Relaxed structures: V5MnFe4

In V5MnFe4, every Mn atom was replaced by Cr, Cu or Re. Each began in the structure of V5MnFe4, and the atoms and the lattice relaxed within its symmetry.

V5MnFe4 (P4/mmm), spin-polarized, relaxed in rVV10:
{"group": "P4/mmm", "cell": {"a": 2.889, "c": 14.432}, "sites": [["Fe", "2h", 0.5, 0.5, 0.1006], ["Fe", "2h", 0.5, 0.5, 0.301], ["Mn", "1d", 0.5, 0.5, 0.5], ["V", "1a", 0, 0, 0], ["V", "2g", 0, 0, 0.2001], ["V", "2g", 0, 0, 0.4011]]}

V5CrFe4 (P4/mmm), spin-polarized, relaxed in rVV10:
{"group": "P4/mmm", "cell": {"a": 2.9, "c": 14.4}, "sites": [["Cr", "1d", 0.5, 0.5, 0.5], ["Fe", "2h", 0.5, 0.5, 0.1006], ["Fe", "2h", 0.5, 0.5, 0.2979], ["V", "1a", 0, 0, 0], ["V", "2g", 0, 0, 0.1994], ["V", "2g", 0, 0, 0.4008]]}

V5CrFe4 (P4/mmm), spin-polarized, relaxed in r2SCAN (doubtful):
{"group": "P4/mmm", "cell": {"a": 2.951, "c": 14.696}, "sites": [["Cr", "1d", 0.5, 0.5, 0.5], ["Fe", "2h", 0.5, 0.5, 0.1009], ["Fe", "2h", 0.5, 0.5, 0.3019], ["V", "1a", 0, 0, 0], ["V", "2g", 0, 0, 0.1998], ["V", "2g", 0, 0, 0.3995]]}

V5CuFe4 (P4/mmm), spin-polarized, relaxed in rVV10:
{"group": "P4/mmm", "cell": {"a": 2.802, "c": 15.56}, "sites": [["Cu", "1d", 0.5, 0.5, 0.5], ["Fe", "2h", 0.5, 0.5, 0.1011], ["Fe", "2h", 0.5, 0.5, 0.2861], ["V", "1a", 0, 0, 0], ["V", "2g", 0, 0, 0.1946], ["V", "2g", 0, 0, 0.3888]]}

V5CuFe4 (P4/mmm), spin-polarized, relaxed in r2SCAN (doubtful):
{"group": "P4/mmm", "cell": {"a": 2.964, "c": 14.694}, "sites": [["Cu", "1d", 0.5, 0.5, 0.5], ["Fe", "2h", 0.5, 0.5, 0.1009], ["Fe", "2h", 0.5, 0.5, 0.303], ["V", "1a", 0, 0, 0], ["V", "2g", 0, 0, 0.1991], ["V", "2g", 0, 0, 0.3961]]}

V5ReFe4 (P4/mmm), spin-polarized, relaxed in rVV10:
{"group": "P4/mmm", "cell": {"a": 2.955, "c": 14.386}, "sites": [["Fe", "2h", 0.5, 0.5, 0.0978], ["Fe", "2h", 0.5, 0.5, 0.2937], ["Re", "1d", 0.5, 0.5, 0.5], ["V", "1a", 0, 0, 0], ["V", "2g", 0, 0, 0.1947], ["V", "2g", 0, 0, 0.3919]]}

V5ReFe4 (P4/mmm), spin-polarized, relaxed in r2SCAN (doubtful):
{"group": "P4/mmm", "cell": {"a": 2.97, "c": 14.697}, "sites": [["Fe", "2h", 0.5, 0.5, 0.0999], ["Fe", "2h", 0.5, 0.5, 0.2985], ["Re", "1d", 0.5, 0.5, 0.5], ["V", "1a", 0, 0, 0], ["V", "2g", 0, 0, 0.1991], ["V", "2g", 0, 0, 0.3975]]}
